Relaxed structures from a DFT study of interstitial Cr in Cu2O (Pn-3m)

They can include metastable forms and reference structures, such as a clean host or a free molecule. Learned potentials proposed many of the starting structures, and made any amorphous part.

A periodic cell (CrCu36O18, charge +4), relaxed in r2SCAN:
55
Lattice="0 -4.2466 -8.4931 -8.4931 0 4.2466 -4.2466 8.4931 0" pbc="T T T"
O -3.145 1.11 -7.507
Cu -4.126 -2.257 -6.455
Cu -2.192 -0.066 -6.452
Cu -4.185 2.133 -6.397
Cu -6.291 4.168 -6.41
O -1.082 -1.158 -5.468
O -5.19 3.191 -5.289
O -9.573 3.456 -5.336
O -5.436 -1.737 -5.223
Cr -5.994 -3.454 -4.582
Cu -4.322 -0.424 -4.34
Cu -10.625 2.242 -4.319
Cu -2.048 -2.135 -4.239
Cu -8.652 0.301 -4.172
Cu -2.211 2.086 -4.233
Cu -6.351 2.245 -4.217
Cu -8.017 4.096 -4.248
Cu -4.144 4.278 -4.213
Cu -6.839 -1.165 -3.946
O -3.361 0.888 -3.413
O -7.276 -3.237 -3.321
O -7.564 1.38 -3.118
O -7.286 5.348 -3.053
Cu -8.439 -2.19 -2.258
Cu -2.274 -0.08 -2.258
Cu -4.266 1.996 -2.238
Cu -4.277 -2.118 -2.13
Cu -6.51 0.247 -2.071
Cu -4.282 6.42 -2.144
Cu -10.53 4.328 -1.996
Cu -6.209 4.276 -2.015
Cu -8.559 2.369 -1.92
O -5.448 -1.011 -1.196
O -5.187 3.075 -1.052
O -5.419 7.451 -1.115
O -9.579 3.353 -0.744
Cu -4.272 -0.062 -0.117
Cu -8.668 0.032 -0.131
Cu -0.046 0.019 -0.094
Cu -6.382 2.121 -0.023
Cu -2.034 2.076 -0.024
Cu -4.204 4.175 0.044
Cu -10.637 6.427 -0.021
Cu -6.319 6.352 0.095
Cu -8.38 4.32 0.294
O -3.098 0.915 0.935
O -7.593 1.095 0.929
O -11.611 5.369 1.12
O -7.213 5.306 1.348
Cu -6.52 -0.194 1.754
Cu -8.476 2.185 2.137
Cu -6.285 3.877 2.148
Cu -10.503 4.358 2.195
Cu -8.383 6.473 2.255
O -9.479 3.264 3.271

A periodic cell (CrCu36O18, charge +4, atomic moments summing to 3.4 μB), relaxed in r2SCAN:
55
Lattice="0 -4.2466 -8.4931 -8.4931 0 4.2466 -4.2466 8.4931 0" pbc="T T T"
Cu -0.303 -4.133 -8.362
O -3.188 1.026 -7.462
Cu -6.297 -0.005 -6.4
Cu -4.185 2.164 -6.421
Cu -6.346 4.22 -6.384
Cu -4.295 -2.235 -6.319
Cu -2.159 0.008 -6.346
O -9.518 3.151 -5.363
O -5.287 -1.064 -5.304
O -1.106 -1.023 -5.264
O -5.17 3.269 -5.329
Cu -10.499 1.834 -4.375
Cu -8.069 4.099 -4.423
Cu -4.202 -0.013 -4.261
Cu -6.284 2.224 -4.3
Cr -10.533 4.374 -4.285
Cu -2.158 -2.082 -4.205
Cu -8.512 0.028 -4.214
Cu -4.133 4.295 -4.197
Cu -6.562 -1.655 -4.077
O -7.446 1.216 -3.282
O -3.174 1.055 -3.184
O -7.442 5.316 -3.164
O -7.471 -3.129 -3.136
Cu -4.371 -2.136 -2.201
Cu -6.45 0.098 -2.205
Cu -8.514 2.222 -2.172
Cu -8.536 -2.05 -2.089
Cu -2.112 -0.011 -2.139
Cu -4.239 2.109 -2.14
Cu -6.377 4.266 -2.101
Cu -4.15 6.386 -2.09
Cu -10.764 4.386 -1.791
O -5.435 -1.044 -1.17
O -5.307 3.167 -1.095
O -5.29 7.428 -1.086
O -9.567 3.204 -1.028
Cu -4.326 -0.07 -0.065
Cu -8.548 0.06 0.021
Cu -10.595 2.113 0.026
Cu -6.396 2.152 -0.028
Cu -8.442 4.224 -0.001
Cu -4.281 4.229 -0.01
Cu -6.307 6.345 -0.015
Cu -10.61 6.363 -0.011
Cu -2.174 2.013 0.056
O -7.364 5.284 1.036
O -3.279 0.94 1.072
O -7.426 1.083 1.05
O -11.548 5.297 1.156
Cu -6.249 -0.171 1.744
Cu -8.43 6.332 2.088
Cu -8.45 2.078 2.213
Cu -10.519 4.193 2.215
O -9.538 3.082 3.309

A periodic cell (CrCu36O18, charge +2, atomic moments summing to 3.3 μB), relaxed in r2SCAN:
55
Lattice="0 -4.2466 -8.4931 -8.4931 0 4.2466 -4.2466 8.4931 0" pbc="T T T"
Cu -0.347 -4.075 -8.341
O -3.154 1.036 -7.445
Cu -6.288 0.004 -6.408
Cu -4.139 2.194 -6.402
Cu -6.337 4.259 -6.382
Cu -4.309 -2.187 -6.316
Cu -2.152 -0.001 -6.32
O -9.484 3.109 -5.379
O -5.295 -1.033 -5.281
O -5.148 3.307 -5.338
O -1.092 -1.033 -5.243
Cu -10.439 1.739 -4.42
Cu -8.082 4.107 -4.437
Cu -4.21 0.031 -4.259
Cu -6.273 2.238 -4.339
Cu -2.148 -2.08 -4.176
Cu -8.463 0.009 -4.248
Cr -10.578 4.242 -4.232
Cu -4.126 4.304 -4.16
Cu -6.511 -1.741 -4.075
O -7.436 1.232 -3.315
O -3.159 1.068 -3.175
O -7.458 5.32 -3.166
O -7.455 -3.114 -3.127
Cu -4.362 -2.123 -2.183
Cu -6.437 0.12 -2.229
Cu -8.514 2.23 -2.2
Cu -8.531 -2.081 -2.052
Cu -2.106 -0.012 -2.138
Cu -4.217 2.136 -2.14
Cu -6.35 4.301 -2.118
Cu -4.098 6.391 -2.063
Cu -10.74 4.436 -1.713
O -5.437 -1.022 -1.177
O -5.282 3.206 -1.105
O -5.25 7.454 -1.096
O -9.542 3.194 -1.026
Cu -4.314 -0.047 -0.081
Cu -6.357 2.156 -0.053
Cu -6.29 6.363 -0.064
Cu -8.502 0.044 0.017
Cu -10.567 2.116 0.035
Cu -8.42 4.231 -0.02
Cu -4.24 4.234 0.003
Cu -10.599 6.379 -0.002
Cu -2.179 2.028 0.08
O -7.38 1.085 1.024
O -7.324 5.29 0.996
O -3.298 0.964 1.091
O -11.508 5.292 1.183
Cu -6.216 -0.174 1.74
Cu -8.377 6.338 2.05
Cu -8.422 2.058 2.188
Cu -10.485 4.151 2.213
O -9.502 3.041 3.314

A periodic cell (CrCu36O18, atomic moments summing to 3.4 μB), relaxed in r2SCAN:
55
Lattice="0 -4.2466 -8.4931 -8.4931 0 4.2466 -4.2466 8.4931 0" pbc="T T T"
Cu -0.086 -4.139 -8.446
O -3.33 0.648 -7.308
Cu -4.219 1.995 -6.451
Cu -6.32 4.427 -6.503
Cu -2.051 -0.231 -6.367
Cu -6.427 0.129 -6.367
Cu -8.236 2.907 -6.049
Cu -4.582 -3.004 -5.934
O -5.246 -1.068 -5.595
O -5.146 3.298 -5.571
O -0.919 -1.239 -5.358
Cu -4.227 -0.03 -4.462
Cu -10.994 1.557 -4.415
Cu -6.22 2.255 -4.44
Cu -4.147 4.23 -4.36
Cu -6.319 -1.858 -4.306
Cr -10.159 3.968 -4.284
Cu -8.335 0.019 -4.211
Cu -7.697 4.281 -4.174
Cu -2.008 -2.004 -4.084
O -3.12 0.982 -3.366
O -7.154 -3.238 -3.28
O -7.321 1.266 -3.3
O -7.333 5.648 -2.855
Cu -4.207 2.045 -2.335
Cu -8.28 -2.21 -2.204
Cu -6.392 0.1 -2.199
Cu -8.375 2.385 -2.237
Cu -2.166 0.002 -2.117
Cu -6.336 4.395 -1.971
Cu -4.409 6.314 -2.041
Cu -4.313 -1.923 -1.871
Cu -10.53 4.466 -1.738
O -5.326 3.037 -1.269
O -5.52 -0.923 -0.917
O -9.349 3.275 -0.922
O -5.417 7.46 -0.949
Cu -6.434 2.08 -0.175
Cu -8.53 -0.001 -0.087
Cu -4.352 4.007 -0.06
Cu -10.485 2.125 -0.031
Cu -2.062 2.153 -0.012
Cu -10.795 6.34 0.031
Cu -4.324 0.14 0.05
Cu -8.51 4.454 0.243
Cu -6.551 6.496 0.168
O -7.533 1.15 0.943
O -3.255 1.283 1.044
O -11.798 5.238 1.146
O -7.617 5.595 1.384
Cu -6.685 -0.255 1.802
Cu -8.481 2.217 2.092
Cu -10.676 4.137 2.125
O -10.152 6.881 2.857
O -9.473 3.249 3.226

A periodic cell (CrCu36O18, charge +1, atomic moments summing to 4.2 μB), relaxed in r2SCAN:
55
Lattice="0 -4.2466 -8.4931 -8.4931 0 4.2466 -4.2466 8.4931 0" pbc="T T T"
Cu -0.354 -4.049 -8.315
O -3.151 1.032 -7.452
Cu -4.129 2.206 -6.422
Cu -6.334 4.259 -6.384
Cu -4.313 -2.193 -6.313
Cu -2.154 0.002 -6.322
O -9.477 3.109 -5.401
O -5.301 -1.031 -5.288
O -5.146 3.295 -5.343
O -1.124 -1.021 -5.211
Cu -8.05 4.076 -4.456
Cu -10.437 1.734 -4.433
Cu -8.465 0.015 -4.25
Cu -4.221 0.027 -4.258
Cu -6.254 2.21 -4.341
Cu -2.165 -2.099 -4.16
Cr -10.571 4.263 -4.219
Cu -4.132 4.298 -4.165
Cu -6.529 -1.708 -4.067
O -7.429 1.228 -3.307
O -3.157 1.056 -3.179
O -7.463 5.292 -3.158
O -7.473 -3.08 -3.086
Cu -4.357 -2.133 -2.181
Cu -6.434 0.119 -2.215
Cu -8.52 2.236 -2.214
Cu -2.103 -0.014 -2.133
Cu -4.213 2.125 -2.143
Cu -6.341 4.287 -2.119
Cu -4.103 6.393 -2.062
Cu -8.551 -2.045 -2.027
Cu -10.743 4.446 -1.715
O -5.425 -1.024 -1.173
O -5.271 3.197 -1.105
O -5.238 7.47 -1.087
O -9.55 3.192 -1.029
Cu -4.305 -0.043 -0.081
Cu -6.354 2.153 -0.057
Cu -6.283 6.368 -0.072
Cu -8.504 0.048 0.023
Cu -10.573 2.111 0.031
Cu -8.424 4.222 -0.02
Cu -4.224 4.226 -0.005
Cu -10.599 6.38 0
Cu -2.186 2.046 0.073
O -7.376 1.084 1.022
O -7.321 5.289 0.981
O -3.293 0.973 1.088
O -11.519 5.29 1.178
Cu -6.213 -0.176 1.74
Cu -8.383 6.323 2.05
Cu -6.29 4.249 2.076
Cu -8.415 2.051 2.196
Cu -10.485 4.147 2.195
O -9.503 3.046 3.302

A periodic cell (CrCu36O18, charge +3, atomic moments summing to 0.7 μB), relaxed in r2SCAN:
55
Lattice="0 -4.2466 -8.4931 -8.4931 0 4.2466 -4.2466 8.4931 0" pbc="T T T"
O -3.139 1.133 -7.515
Cu -4.141 -2.251 -6.45
Cu -2.206 -0.049 -6.453
Cu -4.181 2.145 -6.4
Cu -6.293 4.171 -6.406
Cu -6.296 -0.345 -6.314
O -1.118 -1.148 -5.453
O -9.546 3.415 -5.386
O -5.198 3.184 -5.287
O -5.441 -1.699 -5.213
Cr -6.029 -3.498 -4.652
Cu -10.622 2.245 -4.357
Cu -4.361 -0.395 -4.297
Cu -2.064 -2.14 -4.222
Cu -8.666 0.306 -4.175
Cu -2.21 2.086 -4.219
Cu -6.343 2.233 -4.207
Cu -8.027 4.106 -4.221
Cu -4.138 4.255 -4.215
Cu -6.863 -1.17 -3.936
O -3.356 0.892 -3.39
O -7.283 -3.194 -3.275
O -7.568 1.376 -3.117
O -7.266 5.341 -3.016
Cu -8.446 -2.146 -2.232
Cu -2.261 -0.08 -2.242
Cu -4.265 1.988 -2.21
Cu -4.26 6.425 -2.15
Cu -4.25 -2.106 -2.106
Cu -6.513 0.24 -2.068
Cu -10.544 4.34 -1.988
Cu -6.194 4.272 -1.981
Cu -8.555 2.371 -1.923
O -5.436 -1.006 -1.192
O -5.399 7.451 -1.109
O -5.176 3.068 -1.026
O -9.589 3.346 -0.754
Cu -4.263 -0.065 -0.102
Cu -8.68 0.035 -0.134
Cu -0.049 0.044 -0.079
Cu -10.62 6.381 -0.058
Cu -6.402 2.126 -0.028
Cu -2.042 2.084 -0.024
Cu -4.187 4.18 0.049
Cu -6.307 6.351 0.085
Cu -8.374 4.298 0.278
O -3.099 0.928 0.947
O -7.599 1.093 0.917
O -11.609 5.356 1.104
O -7.208 5.296 1.322
Cu -6.473 -0.25 1.612
Cu -8.485 2.177 2.132
Cu -10.512 4.339 2.179
Cu -8.352 6.467 2.232
O -9.488 3.265 3.265

A periodic cell (CrCu36O18, charge +3, atomic moments summing to 2.5 μB), relaxed in r2SCAN:
55
Lattice="0 -4.2466 -8.4931 -8.4931 0 4.2466 -4.2466 8.4931 0" pbc="T T T"
O -3.103 1.108 -7.551
Cu -4.152 -2.235 -6.455
Cu -2.182 -0.039 -6.436
Cu -4.147 2.117 -6.436
Cu -6.277 4.147 -6.421
Cu -6.323 -0.297 -6.304
O -1.095 -1.109 -5.401
O -9.489 3.398 -5.389
O -5.181 3.137 -5.317
O -5.421 -1.606 -5.223
Cr -5.949 -3.458 -4.641
Cu -10.566 2.241 -4.352
Cu -4.33 -0.338 -4.304
Cu -7.905 4.056 -4.329
Cu -2.07 -2.133 -4.223
Cu -8.668 0.296 -4.154
Cu -2.224 2.087 -4.249
Cu -6.315 2.17 -4.229
Cu -4.161 4.235 -4.23
Cu -6.851 -1.148 -3.922
O -7.317 -3.129 -3.3
O -3.323 0.905 -3.348
O -7.545 1.354 -3.107
O -7.311 5.32 -3.069
Cu -8.457 -2.114 -2.211
Cu -2.226 -0.061 -2.2
Cu -4.261 2.003 -2.194
Cu -4.256 -2.111 -2.135
Cu -4.253 6.429 -2.133
Cu -6.495 0.245 -2.03
Cu -8.575 2.357 -1.966
Cu -10.664 4.348 -1.986
Cu -6.254 4.259 -1.999
O -5.424 -1.028 -1.183
O -5.37 7.454 -1.074
O -5.22 3.077 -1.029
O -9.636 3.341 -0.831
Cu -4.26 -0.066 -0.103
Cu -10.632 6.365 -0.054
Cu -8.652 0.037 -0.043
Cu -0.061 0.029 0.002
Cu -6.405 2.121 0.013
Cu -2.095 2.098 -0.018
Cu -4.2 4.19 0.022
Cu -6.298 6.327 0.076
Cu -8.434 4.311 0.197
O -3.112 0.92 0.969
O -7.571 1.099 1.018
O -11.644 5.342 1.097
O -7.254 5.269 1.261
Cu -6.423 -0.281 1.604
Cu -8.504 2.182 2.194
Cu -10.545 4.341 2.184
Cu -8.381 6.425 2.193
O -9.525 3.279 3.285

A periodic cell (CrCu36O18, charge +2, atomic moments summing to 3.4 μB), relaxed in r2SCAN:
55
Lattice="0 -4.2466 -8.4931 -8.4931 0 4.2466 -4.2466 8.4931 0" pbc="T T T"
O -3.212 0.968 -7.426
Cu -2.152 -0.168 -6.452
Cu -4.177 -2.239 -6.267
Cu -6.149 0.419 -6.276
Cu -4.157 2.074 -6.303
Cu -6.301 4.144 -6.295
O -1.091 -1.288 -5.468
O -5.305 -1.067 -5.326
O -9.496 3.072 -5.226
O -5.174 3.164 -5.231
Cu -8.511 -0.217 -4.366
Cu -2.117 -2.249 -4.293
Cu -4.229 -0.019 -4.257
Cu -6.323 2.074 -4.285
Cu -10.59 1.995 -4.214
Cu -8.441 4.159 -4.178
Cu -4.096 4.221 -4.189
Cu -6.205 -2.231 -4.144
O -7.468 0.941 -3.389
O -7.28 -3.378 -3.178
O -3.169 1.013 -3.184
O -7.393 5.261 -3.142
Cu -6.425 -0.085 -2.273
Cu -8.445 -2.335 -2.205
Cu -2.148 -0.129 -2.169
Cu -8.465 1.956 -2.216
Cu -4.227 2.082 -2.138
Cu -10.461 4.099 -2.074
Cu -6.341 4.182 -2.109
Cu -4.133 6.317 -2.131
Cu -8.475 6.35 -2.139
O -5.348 -1.076 -1.151
O -5.314 3.081 -1.069
O -5.237 7.382 -1.124
O -9.399 3.02 -1.031
Cu -6.498 1.842 -0.373
Cu -8.594 -0.132 -0.2
Cu -6.304 6.334 -0.064
Cu -4.338 -0.106 0.039
Cu -10.567 2.017 -0.026
Cu -4.289 4.137 0.033
Cu -10.539 6.357 0.008
Cu -2.225 1.905 0.053
Cu -8.343 4.07 0.06
O -7.543 0.9 0.917
O -7.403 5.335 1.008
O -11.512 5.274 1.111
O -3.239 0.845 1.16
Cu -6.64 2.404 1.942
Cu -8.889 1.778 1.959
Cr -6.396 -0.234 2.053
Cu -8.459 6.31 2.144
Cu -10.573 4.112 2.174
O -9.649 2.914 3.206
Cu -12.596 8.374 4.187

A periodic cell (CrCu36O18, charge +1, atomic moments summing to 4.3 μB), relaxed in r2SCAN:
55
Lattice="0 -4.2466 -8.4931 -8.4931 0 4.2466 -4.2466 8.4931 0" pbc="T T T"
Cu -4.275 4.251 -8.325
O -3.126 1.017 -7.291
Cu -4.239 -2.126 -6.304
Cu -2.044 -0.14 -6.333
Cu -6.363 4.243 -6.293
Cu -4.12 2.166 -6.229
O -5.307 -1.073 -5.262
O -9.606 3.142 -5.298
O -0.979 -1.191 -5.245
O -5.276 3.219 -5.239
Cu -8.449 -0.202 -4.362
Cu -6.247 1.965 -4.33
Cu -8.512 4.221 -4.273
Cu -6.306 -2.198 -4.201
Cu -2.156 -2.148 -4.183
Cu -4.204 -0.018 -4.231
Cu -10.64 2.061 -4.214
Cu -4.638 4.425 -3.967
O -7.169 0.687 -3.395
O -3.146 1.087 -3.209
O -7.287 -3.3 -3.102
O -7.494 5.276 -3.144
Cu -8.161 1.791 -2.349
Cu -10.348 3.992 -2.348
Cu -4.183 2.186 -2.16
Cu -6.204 -0.22 -2.131
Cu -6.39 4.255 -2.064
Cu -8.355 -2.278 -1.997
Cu -2.197 0.088 -2.005
Cu -8.529 6.268 -1.989
Cu -4.456 6.519 -1.869
O -9.177 2.915 -1.373
O -5.234 3.23 -1.055
O -5.271 -1.147 -0.865
O -5.518 7.552 -0.798
Cr -10.373 1.903 -0.188
Cu -8.353 4.046 -0.143
Cu -10.811 4.319 -0.059
Cu -8.44 -0.039 0.024
Cu -6.255 2.132 0.013
Cu -2.148 2.107 0.027
Cu -4.22 -0.011 0.119
Cu -4.215 4.251 0.106
Cu -6.529 6.341 0.145
Cu -10.766 6.659 0.301
O -7.386 1.094 1.042
O -3.161 1.073 1.149
O -7.558 5.157 1.101
O -11.881 5.506 1.294
Cu -8.552 2.111 2.044
Cu -6.397 4.163 2.128
Cu -8.585 6.278 2.142
Cu -6.39 0.037 2.176
Cu -10.799 4.389 2.374
O -9.661 3.131 3.115

A periodic cell (CrCu36O18, atomic moments summing to 3.4 μB), relaxed in r2SCAN:
55
Lattice="0 -4.2466 -8.4931 -8.4931 0 4.2466 -4.2466 8.4931 0" pbc="T T T"
O -3.03 1.012 -7.258
Cu -6.419 4.273 -6.498
Cu -4.26 -2.173 -6.358
Cu -6.307 -0.05 -6.344
Cu -1.93 -0.091 -6.329
Cu -4.232 2.074 -6.32
O -9.511 3.128 -5.373
O -5.412 3.172 -5.43
O -0.89 -1.191 -5.317
O -5.382 -1.222 -5.247
Cu -2.199 -2.186 -4.435
Cu -4.375 4.271 -4.372
Cu -8.451 0.016 -4.251
Cu -4.413 0.058 -4.346
Cu -6.405 2.111 -4.297
Cu -8.499 4.219 -4.299
Cu -6.472 -2.303 -4.244
Cu -10.057 2.044 -3.897
O -3.512 1.462 -3.546
O -7.534 -3.461 -3.296
O -7.439 5.289 -3.244
O -7.349 1.013 -3.148
Cu -2.529 0.388 -2.451
Cr -4.62 6.656 -2.495
Cu -8.442 -2.29 -2.215
Cu -4.426 2.316 -2.191
Cu -10.559 4.167 -2.205
Cu -8.513 6.327 -2.169
Cu -6.309 -0.046 -2.077
Cu -8.342 2.117 -2.042
Cu -6.381 4.329 -2.036
O -1.543 -0.693 -1.415
O -9.373 3.31 -1.062
O -5.268 -1.131 -1.032
O -5.385 3.208 -0.913
Cu -3.768 6.157 -0.4
Cu -0.252 0.044 -0.263
Cu -6.339 6.467 -0.195
Cu -8.46 0.1 -0.097
Cu -2.143 2.248 -0.09
Cu -10.632 2.357 -0.129
Cu -4.236 0.002 -0.028
Cu -8.302 4.363 0.003
Cu -10.667 6.36 -0.023
Cu -6.453 2.116 0.097
Cu -4.172 3.949 0.321
O -11.865 5.374 0.939
O -3.191 1.149 0.956
O -7.203 5.386 1.067
O -7.533 1.085 1.164
Cu -8.597 2.253 2.106
Cu -8.356 6.409 2.072
Cu -6.546 -0.14 2.186
Cu -10.859 4.468 2.215
O -9.63 3.394 3.119

A periodic cell (CrCu36O18, atomic moments summing to 3.4 μB), relaxed in r2SCAN:
55
Lattice="0 -4.2466 -8.4931 -8.4931 0 4.2466 -4.2466 8.4931 0" pbc="T T T"
O -3.22 1.151 -7.574
Cu -2.192 0.037 -6.513
Cu -4.279 2.259 -6.456
Cu -6.448 4.429 -6.302
Cu -4.197 -1.935 -6.23
Cu -6.281 0.017 -6.189
O -1.152 -1.004 -5.397
O -9.493 3.323 -5.313
O -5.303 3.389 -5.347
O -5.029 -0.764 -5.078
Cu -3.964 0.776 -4.467
Cu -8.548 -0.006 -4.372
Cu -10.599 2.179 -4.373
Cu -6.302 2.208 -4.326
Cu -8.418 4.402 -4.255
Cu -2.129 -2.051 -4.249
Cu -6.255 -1.862 -4.245
Cu -12.67 4.247 -4.204
Cu -3.846 3.258 -3.965
O -3.521 5.187 -3.403
O -7.441 -2.959 -3.34
O -7.345 0.997 -3.349
O -7.415 5.453 -3.104
O -3.425 0.485 -2.566
Cr -2.109 1.869 -2.586
Cu -8.34 2.206 -2.389
Cu -10.53 4.468 -2.375
Cu -8.564 -1.974 -2.271
Cu -6.458 -0.045 -2.097
Cu -6.45 4.289 -2.058
Cu -4.34 6.185 -2.111
Cu -8.579 6.369 -1.992
Cu -4.573 1.798 -1.861
Cu -2.233 -0.515 -1.627
O -9.337 3.424 -1.453
O -5.458 3.171 -0.992
O -5.471 -1.104 -0.94
Cu -10.546 2.089 -0.821
O -5.134 7.125 -0.731
Cu -10.864 6.276 -0.05
Cu -8.776 0.186 -0.016
Cu -8.498 4.249 -0.046
Cu -4.31 4.227 0
Cu -6.505 2.085 0.052
Cu -2.201 2.257 0.094
Cu -4.441 -0.011 0.163
Cu -6.358 6.142 0.248
O -7.559 1.025 1.111
O -3.329 1.161 1.099
O -7.536 5.134 1.25
Cu -10.744 4.493 2.033
Cu -6.4 0.038 2.125
Cu -8.543 6.363 2.173
Cu -8.101 2.357 2.324
O -9.708 3.222 3.025

A periodic cell (CrCu36O18, charge +4), relaxed in r2SCAN:
55
Lattice="0 -4.2466 -8.4931 -8.4931 0 4.2466 -4.2466 8.4931 0" pbc="T T T"
O -3.144 1.004 -7.521
Cu -2.119 -0.138 -6.503
Cu -4.199 2.018 -6.401
Cu -3.991 -2.081 -6.25
Cu -6.267 0.214 -6.284
Cu -6.337 4.123 -6.348
O -1.092 -1.259 -5.463
O -5.281 -1.062 -5.276
O -5.24 3.075 -5.321
O -9.592 3.298 -5.349
Cu -10.65 2.104 -4.381
Cu -2.103 -2.246 -4.284
Cu -8.511 -0.14 -4.324
Cu -6.363 2.042 -4.302
Cu -4.222 4.17 -4.252
Cu -4.191 -0.015 -4.219
Cu -8.434 4.234 -4.239
Cu -6.222 -2.124 -4.014
O -7.454 0.957 -3.296
O -7.311 -3.371 -3.194
O -3.143 1.043 -3.162
O -7.376 5.258 -3.126
Cu -8.469 -2.334 -2.207
Cu -6.399 -0.094 -2.205
Cu -2.107 -0.07 -2.141
Cu -8.437 1.99 -2.143
Cu -4.23 2.074 -2.106
Cu -10.502 4.122 -2.071
Cu -6.32 4.176 -2.09
Cu -8.454 6.347 -2.104
Cu -4.185 6.291 -2.125
O -5.338 -1.108 -1.071
O -5.279 7.351 -1.109
O -9.425 3.065 -1.029
O -5.338 3.054 -1.023
Cu -6.523 1.801 -0.325
Cu -8.596 -0.151 -0.135
Cu -10.527 2.022 0.006
Cu -2.157 1.965 0.001
Cu -4.263 4.135 0.014
Cu -10.593 6.263 -0.021
Cu -6.349 6.336 -0.01
Cu -4.331 -0.06 0.078
Cu -8.398 4.146 0.052
O -7.465 0.759 1.038
O -3.192 0.93 1.12
O -11.625 5.21 1.051
O -7.443 5.335 1.085
Cr -6.431 -0.522 1.819
Cu -8.776 1.831 1.975
Cu -6.378 2.038 2.079
Cu -10.576 4.143 2.121
Cu -8.507 6.418 2.131
O -9.583 3.006 3.161
Cu -12.616 8.358 4.163

A periodic cell (CrCu36O18, charge +1, atomic moments summing to 4.3 μB), relaxed in r2SCAN:
55
Lattice="0 -4.2466 -8.4931 -8.4931 0 4.2466 -4.2466 8.4931 0" pbc="T T T"
O -3.028 1 -7.293
Cu -6.41 4.256 -6.486
Cu -4.271 -2.164 -6.365
Cu -6.299 -0.031 -6.351
Cu -1.944 -0.099 -6.322
Cu -4.197 2.049 -6.293
O -9.516 3.122 -5.396
O -5.388 3.156 -5.429
O -5.369 -1.193 -5.25
O -0.91 -1.182 -5.278
Cu -2.203 -2.197 -4.419
Cu -4.352 4.24 -4.356
Cu -4.392 0.056 -4.312
Cu -6.398 2.102 -4.302
Cu -8.513 4.221 -4.317
Cu -6.466 -2.268 -4.248
Cu -8.457 0.008 -4.248
Cu -10.095 2.026 -3.97
O -3.471 1.43 -3.494
O -7.536 -3.416 -3.291
O -7.456 5.284 -3.252
O -7.362 1.021 -3.159
Cr -4.6 6.641 -2.54
Cu -2.49 0.39 -2.366
Cu -8.462 -2.282 -2.176
Cu -4.416 2.314 -2.183
Cu -10.582 4.159 -2.221
Cu -8.525 6.323 -2.178
Cu -6.332 -0.05 -2.092
Cu -8.375 2.112 -2.065
Cu -6.379 4.331 -2.071
O -1.476 -0.728 -1.381
O -9.4 3.296 -1.084
O -5.283 -1.129 -1.048
O -5.382 3.243 -0.933
Cu -3.84 6.252 -0.333
Cu -0.252 0.101 -0.246
Cu -6.397 6.527 -0.164
Cu -8.453 0.109 -0.089
Cu -2.155 2.227 -0.077
Cu -10.618 2.325 -0.12
Cu -4.241 -0.006 -0.037
Cu -8.329 4.343 -0.01
Cu -10.654 6.342 -0.029
Cu -6.434 2.14 0.094
Cu -4.167 3.982 0.278
O -3.2 1.126 0.974
O -11.837 5.352 0.958
O -7.214 5.373 1.037
O -7.512 1.093 1.158
Cu -8.36 6.402 2.049
Cu -8.589 2.254 2.099
Cu -6.543 -0.137 2.177
Cu -10.807 4.444 2.185
O -9.634 3.37 3.135
